Relaxed structures: TiVPtS6

Biaxial strain was applied to TiVPtS6 in the (010) plane. Positive strain is tensile. Indices refer to the conventional cell of the ordered crystal (Cm). The atoms and the rest of the lattice relaxed, so that the only stress is the imposed one.

TiVPtS6 (Cm), spin-polarized, relaxed in BEEF-vdW (VASP):
{"group": "Cm", "cell": {"a": 13.84, "b": 3.425, "c": 8.432, "beta": 110.97}, "sites": [["Pt", "2a", 0.3295, 0, 0.6534], ["S", "2a", 0.0109, 0.5, 0.8174], ["S", "2a", 0.1403, 0, 0.5203], ["S", "2a", 0.1855, 0, 0.1406], ["S", "2a", 0.3207, 0.5, 0.8445], ["S", "2a", 0.3551, 0.5, 0.4675], ["S", "2a", 0.4768, 0, 0.1867], ["Ti", "2a", 0.1729, 0.5, 0.3467], ["V", "2a", 0.0084, 0, 0.023]]}

TiVPtS6 (Cm), spin-polarized, relaxed in LDA (SIESTA):
{"group": "Cm", "cell": {"a": 12.298, "b": 3.334, "c": 7.773, "beta": 105.21}, "sites": [["Pt", "2a", 0.1713, 0.5, 0.3501], ["S", "2a", 0.0349, 0.5, 0.8017], ["S", "2a", 0.1333, 0, 0.5466], ["S", "2a", 0.1881, 0, 0.1432], ["S", "2a", 0.3016, 0.5, 0.8716], ["S", "2a", 0.3732, 0.5, 0.4668], ["S", "2a", 0.4786, 0, 0.1905], ["Ti", "2a", 0.3295, 0, 0.6541], ["V", "2a", 0.4895, 0.5, 0.9754]]}

TiVPtS6 (Cm), -1% biaxial strain in the (010) plane, spin-polarized, relaxed in r2SCAN+D3(BJ) (VASP):
{"group": "Cm", "cell": {"a": 12.719, "b": 3.406, "c": 7.952, "beta": 106.92}, "sites": [["Pt", "2a", 0.1706, 0.5, 0.347], ["S", "2a", 0.0306, 0.5, 0.8069], ["S", "2a", 0.1364, 0, 0.5367], ["S", "2a", 0.1875, 0, 0.1504], ["S", "2a", 0.3055, 0.5, 0.8646], ["S", "2a", 0.3674, 0.5, 0.4717], ["S", "2a", 0.4815, 0, 0.1888], ["Ti", "2a", 0.3281, 0, 0.6543], ["V", "2a", 0.4924, 0.5, 0.9796]]}

TiVPtS6 (Cm), -1% biaxial strain in the (010) plane, spin-polarized, relaxed in rev-vdW-DF2 (VASP):
{"group": "Cm", "cell": {"a": 12.665, "b": 3.401, "c": 7.901, "beta": 106.71}, "sites": [["Pt", "2a", 0.1716, 0.5, 0.35], ["S", "2a", 0.0322, 0.5, 0.8056], ["S", "2a", 0.1354, 0, 0.5425], ["S", "2a", 0.1868, 0, 0.1478], ["S", "2a", 0.3043, 0.5, 0.8674], ["S", "2a", 0.3705, 0.5, 0.4697], ["S", "2a", 0.4809, 0, 0.1891], ["Ti", "2a", 0.3282, 0, 0.652], ["V", "2a", 0.4902, 0.5, 0.9761]]}

TiVPtS6 (Cm), -1% biaxial strain in the (010) plane, spin-polarized, relaxed in BEEF-vdW (VASP):
{"group": "Cm", "cell": {"a": 13.711, "b": 3.433, "c": 8.338, "beta": 110.93}, "sites": [["Pt", "2a", 0.3292, 0, 0.6524], ["S", "2a", 0.0122, 0.5, 0.8166], ["S", "2a", 0.1387, 0, 0.5216], ["S", "2a", 0.1868, 0, 0.1404], ["S", "2a", 0.3198, 0.5, 0.8448], ["S", "2a", 0.3562, 0.5, 0.4662], ["S", "2a", 0.4757, 0, 0.1872], ["Ti", "2a", 0.1726, 0.5, 0.3477], ["V", "2a", 0.0087, 0, 0.0231]]}

TiVPtS6 (Cm), -1% biaxial strain in the (010) plane, spin-polarized, relaxed in LDA (SIESTA):
{"group": "Cm", "cell": {"a": 12.174, "b": 3.345, "c": 7.696, "beta": 105.21}, "sites": [["Pt", "2a", 0.1714, 0.5, 0.351], ["S", "2a", 0.0362, 0.5, 0.8013], ["S", "2a", 0.132, 0, 0.5475], ["S", "2a", 0.1892, 0, 0.1432], ["S", "2a", 0.3001, 0.5, 0.8716], ["S", "2a", 0.3748, 0.5, 0.4661], ["S", "2a", 0.4769, 0, 0.1904], ["Ti", "2a", 0.3299, 0, 0.6537], ["V", "2a", 0.4894, 0.5, 0.9753]]}

TiVPtS6 (Cm), -2% biaxial strain in the (010) plane, spin-polarized, relaxed in r2SCAN+D3(BJ) (VASP):
{"group": "Cm", "cell": {"a": 12.591, "b": 3.417, "c": 7.871, "beta": 106.92}, "sites": [["Pt", "2a", 0.1708, 0.5, 0.3478], ["S", "2a", 0.0318, 0.5, 0.8069], ["S", "2a", 0.1352, 0, 0.5375], ["S", "2a", 0.1885, 0, 0.1504], ["S", "2a", 0.304, 0.5, 0.8644], ["S", "2a", 0.3691, 0.5, 0.471], ["S", "2a", 0.48, 0, 0.189], ["Ti", "2a", 0.3285, 0, 0.6535], ["V", "2a", 0.4921, 0.5, 0.9796]]}

TiVPtS6 (Cm), -2% biaxial strain in the (010) plane, spin-polarized, relaxed in rev-vdW-DF2 (VASP):
{"group": "Cm", "cell": {"a": 12.537, "b": 3.412, "c": 7.821, "beta": 106.71}, "sites": [["Pt", "2a", 0.1717, 0.5, 0.3508], ["S", "2a", 0.0335, 0.5, 0.8055], ["S", "2a", 0.1342, 0, 0.5432], ["S", "2a", 0.1878, 0, 0.1477], ["S", "2a", 0.3028, 0.5, 0.8674], ["S", "2a", 0.3721, 0.5, 0.4689], ["S", "2a", 0.4793, 0, 0.1892], ["Ti", "2a", 0.3286, 0, 0.6514], ["V", "2a", 0.49, 0.5, 0.976]]}

TiVPtS6 (Cm), -2% biaxial strain in the (010) plane, spin-polarized, relaxed in BEEF-vdW (VASP):
{"group": "Cm", "cell": {"a": 13.573, "b": 3.441, "c": 8.254, "beta": 110.93}, "sites": [["Pt", "2a", 0.329, 0, 0.6514], ["S", "2a", 0.0136, 0.5, 0.8161], ["S", "2a", 0.137, 0, 0.5225], ["S", "2a", 0.1884, 0, 0.1406], ["S", "2a", 0.3188, 0.5, 0.8448], ["S", "2a", 0.3574, 0.5, 0.4653], ["S", "2a", 0.4745, 0, 0.1874], ["Ti", "2a", 0.1723, 0.5, 0.3487], ["V", "2a", 0.009, 0, 0.0232]]}

TiVPtS6 (Cm), -2% biaxial strain in the (010) plane, spin-polarized, relaxed in LDA (SIESTA):
{"group": "Cm", "cell": {"a": 12.051, "b": 3.358, "c": 7.618, "beta": 105.21}, "sites": [["Pt", "2a", 0.1715, 0.5, 0.3518], ["S", "2a", 0.0374, 0.5, 0.8011], ["S", "2a", 0.1308, 0, 0.5483], ["S", "2a", 0.1904, 0, 0.1431], ["S", "2a", 0.2987, 0.5, 0.8715], ["S", "2a", 0.3765, 0.5, 0.4653], ["S", "2a", 0.4752, 0, 0.1904], ["Ti", "2a", 0.3302, 0, 0.6532], ["V", "2a", 0.4894, 0.5, 0.9752]]}

TiVPtS6 (Cm), -3% biaxial strain in the (010) plane, spin-polarized, relaxed in r2SCAN+D3(BJ) (VASP):
{"group": "Cm", "cell": {"a": 12.462, "b": 3.43, "c": 7.791, "beta": 106.92}, "sites": [["Pt", "2a", 0.1709, 0.5, 0.3486], ["S", "2a", 0.033, 0.5, 0.8069], ["S", "2a", 0.1341, 0, 0.5382], ["S", "2a", 0.1896, 0, 0.1503], ["S", "2a", 0.3026, 0.5, 0.8642], ["S", "2a", 0.3708, 0.5, 0.4702], ["S", "2a", 0.4784, 0, 0.1891], ["Ti", "2a", 0.3289, 0, 0.6526], ["V", "2a", 0.4917, 0.5, 0.9798]]}

TiVPtS6 (Cm), -3% biaxial strain in the (010) plane, spin-polarized, relaxed in rev-vdW-DF2 (VASP):
{"group": "Cm", "cell": {"a": 12.409, "b": 3.425, "c": 7.741, "beta": 106.71}, "sites": [["Pt", "2a", 0.1718, 0.5, 0.3515], ["S", "2a", 0.0348, 0.5, 0.8055], ["S", "2a", 0.1331, 0, 0.544], ["S", "2a", 0.1889, 0, 0.1476], ["S", "2a", 0.3013, 0.5, 0.8673], ["S", "2a", 0.3737, 0.5, 0.4682], ["S", "2a", 0.4777, 0, 0.1891], ["Ti", "2a", 0.3291, 0, 0.6509], ["V", "2a", 0.4898, 0.5, 0.9759]]}

TiVPtS6 (Cm), -3% biaxial strain in the (010) plane, spin-polarized, relaxed in BEEF-vdW (VASP):
{"group": "Cm", "cell": {"a": 13.434, "b": 3.45, "c": 8.17, "beta": 110.93}, "sites": [["Pt", "2a", 0.3287, 0, 0.6505], ["S", "2a", 0.0152, 0.5, 0.8158], ["S", "2a", 0.1352, 0, 0.5234], ["S", "2a", 0.1899, 0, 0.1407], ["S", "2a", 0.3177, 0.5, 0.8449], ["S", "2a", 0.3587, 0.5, 0.4644], ["S", "2a", 0.4731, 0, 0.1874], ["Ti", "2a", 0.172, 0.5, 0.3496], ["V", "2a", 0.0093, 0, 0.0233]]}

TiVPtS6 (Cm), -3% biaxial strain in the (010) plane, spin-polarized, relaxed in LDA (SIESTA):
{"group": "Cm", "cell": {"a": 11.928, "b": 3.372, "c": 7.54, "beta": 105.21}, "sites": [["Pt", "2a", 0.1715, 0.5, 0.3527], ["S", "2a", 0.0387, 0.5, 0.801], ["S", "2a", 0.1296, 0, 0.5492], ["S", "2a", 0.1915, 0, 0.1432], ["S", "2a", 0.2973, 0.5, 0.8713], ["S", "2a", 0.378, 0.5, 0.4646], ["S", "2a", 0.4734, 0, 0.1901], ["Ti", "2a", 0.3306, 0, 0.6528], ["V", "2a", 0.4895, 0.5, 0.9752]]}

TiVPtS6 (Cm), -3% biaxial strain in the (010) plane, other dimensions held, spin-polarized, relaxed in r2SCAN+D3(BJ) (VASP):
{"group": "Cm", "cell": {"a": 12.462, "b": 3.395, "c": 7.791, "beta": 106.92}, "sites": [["Pt", "2a", 0.1711, 0.5, 0.3487], ["S", "2a", 0.033, 0.5, 0.8059], ["S", "2a", 0.1337, 0, 0.5393], ["S", "2a", 0.1899, 0, 0.1491], ["S", "2a", 0.3026, 0.5, 0.8653], ["S", "2a", 0.3709, 0.5, 0.4696], ["S", "2a", 0.4785, 0, 0.1897], ["Ti", "2a", 0.3283, 0, 0.6528], ["V", "2a", 0.492, 0.5, 0.9795]]}

TiVPtS6 (Cm), -3% biaxial strain in the (010) plane, other dimensions held, spin-polarized, relaxed in rev-vdW-DF2 (VASP):
{"group": "Cm", "cell": {"a": 12.409, "b": 3.39, "c": 7.741, "beta": 106.71}, "sites": [["Pt", "2a", 0.172, 0.5, 0.3516], ["S", "2a", 0.0348, 0.5, 0.8044], ["S", "2a", 0.1327, 0, 0.5452], ["S", "2a", 0.1891, 0, 0.1461], ["S", "2a", 0.3012, 0.5, 0.8685], ["S", "2a", 0.3739, 0.5, 0.4674], ["S", "2a", 0.4778, 0, 0.1898], ["Ti", "2a", 0.3287, 0, 0.6512], ["V", "2a", 0.4897, 0.5, 0.9758]]}

TiVPtS6 (Cm), -3% biaxial strain in the (010) plane, other dimensions held, spin-polarized, relaxed in BEEF-vdW (VASP):
{"group": "Cm", "cell": {"a": 13.434, "b": 3.424, "c": 8.17, "beta": 110.93}, "sites": [["Pt", "2a", 0.3286, 0, 0.6504], ["S", "2a", 0.0151, 0.5, 0.8154], ["S", "2a", 0.1352, 0, 0.5237], ["S", "2a", 0.1899, 0, 0.1398], ["S", "2a", 0.3175, 0.5, 0.8457], ["S", "2a", 0.3591, 0.5, 0.4636], ["S", "2a", 0.473, 0, 0.1884], ["Ti", "2a", 0.1725, 0.5, 0.3494], ["V", "2a", 0.0091, 0, 0.0236]]}

TiVPtS6 (Cm), -3% biaxial strain in the (010) plane, other dimensions held, spin-polarized, relaxed in LDA (SIESTA):
{"group": "Cm", "cell": {"a": 11.928, "b": 3.334, "c": 7.54, "beta": 105.21}, "sites": [["Pt", "2a", 0.1717, 0.5, 0.3527], ["S", "2a", 0.0386, 0.5, 0.7998], ["S", "2a", 0.1292, 0, 0.5503], ["S", "2a", 0.1919, 0, 0.1415], ["S", "2a", 0.2972, 0.5, 0.8727], ["S", "2a", 0.3783, 0.5, 0.4639], ["S", "2a", 0.4735, 0, 0.191], ["Ti", "2a", 0.3301, 0, 0.6531], ["V", "2a", 0.4895, 0.5, 0.9751]]}
